Relaxed structures: AlPd

In AlPd, one Al atom in 16 was replaced by Mg, Sc or Y. All runs used one cell of 32 atoms, in which the atoms and the lattice relaxed.

Mg substituting for Al in AlPd (Pm-3m), 1 in 16, relaxed in PBEsol (VASP):
{"group": "Fm-3m", "cell": {"a": 12.194}, "sites": [["Al", "4b", 0, 0, 0.5], ["Al", "8c", 0.25, 0.25, 0.25], ["Al", "24d", 0, 0.25, 0.25], ["Al", "24e", 0, 0, 0.2488], ["Mg", "4a", 0, 0, 0], ["Pd", "32f", 0.1244, 0.1244, 0.3756], ["Pd", "32f", 0.1279, 0.1279, 0.1279]]}

Sc substituting for Al in AlPd (Pm-3m), 1 in 16, relaxed in PBEsol (VASP):
{"group": "Fm-3m", "cell": {"a": 12.232}, "sites": [["Al", "4b", 0, 0, 0.5], ["Al", "8c", 0.25, 0.25, 0.25], ["Al", "24d", 0, 0.25, 0.25], ["Al", "24e", 0, 0, 0.252], ["Pd", "32f", 0.125, 0.125, 0.375], ["Pd", "32f", 0.1277, 0.1277, 0.1277], ["Sc", "4a", 0, 0, 0]]}

Y substituting for Al in AlPd (Pm-3m), 1 in 16, relaxed in PBEsol (VASP):
{"group": "Fm-3m", "cell": {"a": 12.295}, "sites": [["Al", "4b", 0, 0, 0.5], ["Al", "8c", 0.25, 0.25, 0.25], ["Al", "24d", 0, 0.25, 0.25], ["Al", "24e", 0, 0, 0.2553], ["Pd", "32f", 0.1252, 0.1252, 0.3748], ["Pd", "32f", 0.1304, 0.1304, 0.1304], ["Y", "4a", 0, 0, 0]]}
